Relaxed structures: Cd3HgSb4As4

In Cd3HgSb4As4, a fraction x of the As atoms was replaced by P. Every composition used one cell of 12 atoms with 4 of these sites, and the atoms and the lattice relaxed.

Cd3HgSb4As4 (R3m), relaxed in SOGGA (VASP):
{"group": "R3m", "cell": {"a": 7.634, "c": 17.029}, "sites": [["As", "3a", 0, 0, 0.2207], ["As", "9b", 0.0021, 0.501, 0.222], ["Cd", "9b", 0.002, 0.501, 0.9942], ["Hg", "3a", 0, 0, 0.9966], ["Sb", "3a", 0, 0, 0.4573], ["Sb", "9b", 0.0029, 0.5014, 0.4568]]}

Cd3HgSb4As4 (R3m), relaxed in HISS (our DFT code):
{"group": "R3m", "cell": {"a": 7.743, "c": 17.611}, "sites": [["As", "3a", 0, 0, 0.2168], ["As", "9b", 0.0027, 0.5014, 0.2174], ["Cd", "9b", 0.0012, 0.5006, 0.9941], ["Hg", "3a", 0, 0, 0.9972], ["Sb", "3a", 0, 0, 0.462], ["Sb", "9b", 0.0031, 0.5015, 0.461]]}

Cd3HgSb4As3P (R3m), relaxed in PBEsol (our DFT code):
{"group": "R3m", "cell": {"a": 7.642, "c": 17.071}, "sites": [["As", "9b", 0.0029, 0.5015, 0.2228], ["Cd", "9b", 0.0141, 0.507, 0.9923], ["Hg", "3a", 0, 0, 0.9969], ["P", "3a", 0, 0, 0.2162], ["Sb", "3a", 0, 0, 0.4583], ["Sb", "9b", 0.1672, 0.3344, 0.7923]]}

Cd3HgSb4As3P (R3m), relaxed in SOGGA (VASP):
{"group": "R3m", "cell": {"a": 7.573, "c": 16.993}, "sites": [["As", "9b", 0.0024, 0.5012, 0.2236], ["Cd", "9b", 0.0148, 0.5074, 0.9925], ["Hg", "3a", 0, 0, 0.9972], ["P", "3a", 0, 0, 0.2165], ["Sb", "3a", 0, 0, 0.4579], ["Sb", "9b", 0.1669, 0.3339, 0.7912]]}

Cd3HgSb4As3P (R3m), relaxed in HSE06 (our DFT code):
{"group": "R3m", "cell": {"a": 7.699, "c": 17.572}, "sites": [["As", "9b", 0.0036, 0.5018, 0.22], ["Cd", "9b", 0.0128, 0.5064, 0.9926], ["Hg", "3a", 0, 0, 0.9972], ["P", "3a", 0, 0, 0.2125], ["Sb", "3a", 0, 0, 0.4611], ["Sb", "9b", 0.1672, 0.3345, 0.795]]}

Cd3HgSb4As3P (R3m), relaxed in HISS (our DFT code):
{"group": "R3m", "cell": {"a": 7.676, "c": 17.553}, "sites": [["As", "9b", 0.0037, 0.5019, 0.2196], ["Cd", "9b", 0.0131, 0.5066, 0.9927], ["Hg", "3a", 0, 0, 0.9972], ["P", "3a", 0, 0, 0.2115], ["Sb", "3a", 0, 0, 0.4618], ["Sb", "9b", 0.1674, 0.3347, 0.7955]]}

Cd3HgSb4As2P2 (Cm), relaxed in PBEsol (our DFT code):
{"group": "Cm", "cell": {"a": 12.122, "b": 7.579, "c": 7.21, "beta": 121.44}, "sites": [["As", "4b", 0.4761, 0.2482, 0.2769], ["Cd", "2a", 0.4855, 0, 0.9915], ["Cd", "4b", 0.2499, 0.2499, 0.5288], ["Hg", "2a", 0.4897, 0.5, 0.9917], ["P", "2a", 0.2158, 0.5, 0.7794], ["P", "2a", 0.2169, 0, 0.7818], ["Sb", "2a", 0.458, 0.5, 0.537], ["Sb", "2a", 0.4592, 0, 0.5392], ["Sb", "4b", 0.2082, 0.2518, 0.0372]]}

Cd3HgSb4As2P2 (Cm), relaxed in AM05 (VASP):
{"group": "Cm", "cell": {"a": 12.174, "b": 7.583, "c": 7.233, "beta": 121.69}, "sites": [["As", "4b", 0.4756, 0.2482, 0.2773], ["Cd", "2a", 0.4857, 0, 0.9917], ["Cd", "4b", 0.2502, 0.2497, 0.5294], ["Hg", "2a", 0.4901, 0.5, 0.992], ["P", "2a", 0.2152, 0.5, 0.7795], ["P", "2a", 0.2162, 0, 0.7821], ["Sb", "2a", 0.4584, 0.5, 0.5366], ["Sb", "2a", 0.4596, 0, 0.5387], ["Sb", "4b", 0.2084, 0.252, 0.0363]]}

Cd3HgSb4As2P2 (Cm), relaxed in SOGGA (VASP):
{"group": "Cm", "cell": {"a": 12.047, "b": 7.513, "c": 7.168, "beta": 121.67}, "sites": [["As", "4b", 0.4769, 0.2485, 0.2759], ["Cd", "2a", 0.4856, 0, 0.9907], ["Cd", "4b", 0.2506, 0.2497, 0.5297], ["Hg", "2a", 0.4898, 0.5, 0.9913], ["P", "2a", 0.2169, 0.5, 0.7792], ["P", "2a", 0.217, 0, 0.7816], ["Sb", "2a", 0.4567, 0.5, 0.5365], ["Sb", "2a", 0.4583, 0, 0.5389], ["Sb", "4b", 0.2071, 0.2518, 0.0384]]}

Cd3HgSb4As2P2 (Cm), relaxed in HSE06 (our DFT code):
{"group": "Cm", "cell": {"a": 12.417, "b": 7.656, "c": 7.389, "beta": 122.64}, "sites": [["As", "4b", 0.4734, 0.2483, 0.2797], ["Cd", "2a", 0.4873, 0, 0.9951], ["Cd", "4b", 0.2516, 0.2504, 0.5314], ["Hg", "2a", 0.493, 0.5, 0.9957], ["P", "2a", 0.211, 0.5, 0.7808], ["P", "2a", 0.2127, 0, 0.7836], ["Sb", "2a", 0.4594, 0.5, 0.5327], ["Sb", "2a", 0.4608, 0, 0.5336], ["Sb", "4b", 0.2098, 0.2523, 0.0314]]}

Cd3HgSb4AsP3 (Cm), relaxed in PBEsol (our DFT code):
{"group": "Cm", "cell": {"a": 12.131, "b": 7.526, "c": 7.122, "beta": 121.45}, "sites": [["As", "2a", 0.2264, 0.5, 0.7699], ["Cd", "2a", 0.4883, 0, 0.0105], ["Cd", "4b", 0.237, 0.2363, 0.4995], ["Hg", "2a", 0.0019, 0, 0.0206], ["P", "2a", 0.2195, 0, 0.7817], ["P", "4b", 0.4699, 0.2478, 0.2819], ["Sb", "2a", 0.4593, 0.5, 0.5385], ["Sb", "2a", 0.4608, 0, 0.5396], ["Sb", "4b", 0.2118, 0.2514, 0.0414]]}

Cd3HgSb4AsP3 (Cm), relaxed in SOGGA (VASP):
{"group": "Cm", "cell": {"a": 12.057, "b": 7.455, "c": 7.073, "beta": 121.61}, "sites": [["As", "2a", 0.2279, 0.5, 0.7689], ["Cd", "2a", 0.488, 0, 0.0098], ["Cd", "4b", 0.2373, 0.2348, 0.4991], ["Hg", "2a", 0.003, 0, 0.0222], ["P", "2a", 0.2196, 0, 0.7814], ["P", "4b", 0.4704, 0.2483, 0.281], ["Sb", "2a", 0.4578, 0.5, 0.5398], ["Sb", "2a", 0.4607, 0, 0.5409], ["Sb", "4b", 0.2107, 0.2524, 0.0416]]}

Cd3HgSb4AsP3 (Cm), relaxed in HSE06 (our DFT code):
{"group": "Cm", "cell": {"a": 12.45, "b": 7.577, "c": 7.261, "beta": 122.35}, "sites": [["As", "2a", 0.2238, 0.5, 0.7728], ["Cd", "2a", 0.4883, 0, 0.0095], ["Cd", "4b", 0.2368, 0.2367, 0.4989], ["Hg", "2a", 0.0011, 0, 0.0154], ["P", "2a", 0.2168, 0, 0.7853], ["P", "4b", 0.4671, 0.2471, 0.2854], ["Sb", "2a", 0.4622, 0.5, 0.5359], ["Sb", "2a", 0.4637, 0, 0.537], ["Sb", "4b", 0.215, 0.2511, 0.0409]]}

Cd3HgSb4AsP3 (Cm), relaxed in HISS (our DFT code):
{"group": "Cm", "cell": {"a": 12.441, "b": 7.551, "c": 7.239, "beta": 122.42}, "sites": [["As", "2a", 0.2764, 0, 0.2273], ["Cd", "2a", 0.012, 0.5, 0.9913], ["Cd", "4b", 0.2637, 0.2641, 0.502], ["Hg", "2a", 0.4988, 0.5, 0.9854], ["P", "2a", 0.2838, 0.5, 0.2136], ["P", "4b", 0.0335, 0.2532, 0.7137], ["Sb", "2a", 0.0352, 0.5, 0.4627], ["Sb", "2a", 0.0371, 0, 0.4641], ["Sb", "4b", 0.2843, 0.2487, 0.9589]]}

Cd3HgSb4P4 (R3m), relaxed in PBEsol (our DFT code):
{"group": "R3m", "cell": {"a": 7.465, "c": 16.887}, "sites": [["Cd", "9b", 0.0011, 0.5005, 0.99], ["Hg", "3a", 0, 0, 0.9931], ["P", "3a", 0, 0, 0.2211], ["P", "9b", 0.0024, 0.5012, 0.2216], ["Sb", "3a", 0, 0, 0.4613], ["Sb", "9b", 0.0025, 0.5012, 0.4611]]}

Cd3HgSb4P4 (R3m), relaxed in SOGGA (VASP):
{"group": "R3m", "cell": {"a": 7.396, "c": 16.798}, "sites": [["Cd", "9b", 0.0015, 0.5007, 0.9904], ["Hg", "3a", 0, 0, 0.9931], ["P", "3a", 0, 0, 0.2214], ["P", "9b", 0.0019, 0.501, 0.2223], ["Sb", "3a", 0, 0, 0.4606], ["Sb", "9b", 0.0025, 0.5012, 0.4602]]}

Cd3HgSb4P4 (R3m), relaxed in HSE06 (our DFT code):
{"group": "R3m", "cell": {"a": 7.519, "c": 17.341}, "sites": [["Cd", "9b", 0.001, 0.5005, 0.9902], ["Hg", "3a", 0, 0, 0.9943], ["P", "3a", 0, 0, 0.2186], ["P", "9b", 0.0031, 0.5015, 0.2186], ["Sb", "3a", 0, 0, 0.4639], ["Sb", "9b", 0.0028, 0.5014, 0.4635]]}

Cd3HgSb4P4 (R3m), relaxed in HISS (our DFT code):
{"group": "R3m", "cell": {"a": 7.494, "c": 17.321}, "sites": [["Cd", "9b", 0.0012, 0.5006, 0.9902], ["Hg", "3a", 0, 0, 0.9946], ["P", "3a", 0, 0, 0.2178], ["P", "9b", 0.0033, 0.5016, 0.2181], ["Sb", "3a", 0, 0, 0.4646], ["Sb", "9b", 0.003, 0.5015, 0.4639]]}
